Trigonal Cd3HgMn2Te6 from first principles

This crystal was modelled from Cd3HgZn2Te6 (P3m1; itself made from CdTe by substitution) by replacing Zn by Mn.

How was it computed?
Structure relaxed by HSE06 in our DFT code. Also run on that structure: PBEsol+SOC (VASP). Relaxed separately: r2SCAN (our DFT code).

Computing times, on virtual CPUs of a shared AMD EPYC server
Method | k-points | One run
HSE06 (our DFT code) | 4×4×1 | 1.8 min on 4 CPUs
r2SCAN (our DFT code) | 7×7×1 | 96 s on 2 CPUs
PBEsol+SOC (VASP) | 7×7×1 | not given
r2SCAN+rVV10 (our DFT code) | 7×7×1 | 61 s on 2 CPUs
SCAN+rVV10 (VASP) | 7×7×1 | not given
CAM-B3LYP (our DFT code) | 4×4×1 | 2.7 min on 4 CPUs
G0W0@r2SCAN (VASP) | 3×3×1 | not given
PBEsol+DMFT (w2dynamics) | 8×8×2 | not given
One run is the wall time to compute the 12-atom cell from scratch, at fixed geometry with those k-points, plus any analysis of its bands, orbitals and charges, which differs between methods. Semilocal runs correct the energies, forces and stresses of HSE06 (our DFT code) and CAM-B3LYP (our DFT code) for a coarse k-mesh, and a single run's time leaves them out. DMFT's k-points and times are for primitive cells, which can have fewer atoms, and one run covers its bands and all the iterations of its loop.

The formation energy's elemental references include antiferromagnetic fcc Mn. The HSE06 k-mesh is coarse, which can put its gap about 0.05 eV off. Bulk Cd3HgMn2Te6 was computed with parallel spins. At its relaxed geometry under PBEsol, the lower of two antiparallel starts ends about 90 meV per magnetic atom lower, so the moment, gap and stability given are not the ground state's.

Where are the atoms?
The crystal is trigonal (P3m1). Its primitive cell in POSCAR format:
Cd3HgMn2Te6
1.0
4.6113 0 0
-2.3056 3.9935 0
0 0 22.4702
Mn Cd Te Hg
2 3 6 1
Direct
0.3333 0.6667 0.167
0 0 0.4977
0 0 0.0028
0.6667 0.3333 0.3337
0.3333 0.6667 0.6642
0 0 0.1296
0.3333 0.6667 0.2901
0.6667 0.3333 0.4603
0 0 0.6208
0.3333 0.6667 0.7905
0.6667 0.3333 0.9598
0.6667 0.3333 0.8335

What is known of its stability?
At 0 K, HSE06 finds no imaginary vibration at the zone centre.

What does the calculation predict?
Method | Band gap (eV) | Formation energy (eV/atom) | Spin moment per atom (μB) | Volume per atom (Å³)
HSE06 | 1.09 | −0.586 | 0.83 | 34.48
r2SCAN | 0.59 | −0.506 | 0.83 | 34.20
PBEsol+SOC | 0.00 | n/a | 0.83 | n/a

CAM-B3LYP typically makes a semiconductor's gap 2.5 eV too wide. The hybrid CAM-B3LYP in our DFT code disagrees on the band gap, giving 3.37 eV. Local-orbital LDA in the program SIESTA disagrees on the formation energy, giving −0.013 eV/atom. Dynamical mean-field theory (PBEsol+DMFT in w2dynamics; U = 6 eV and J = 0.76 eV on Mn d; a static U of 2 eV on Te p) describes the paramagnet at 600 K. Such results depend on U and J, and a gap is typically 0.6 eV off. The paramagnet is an insulator, whose gap is set by a wide band with few states. It has a gap of about 0.7 eV and unscreened d moments of up to 4.8 μB.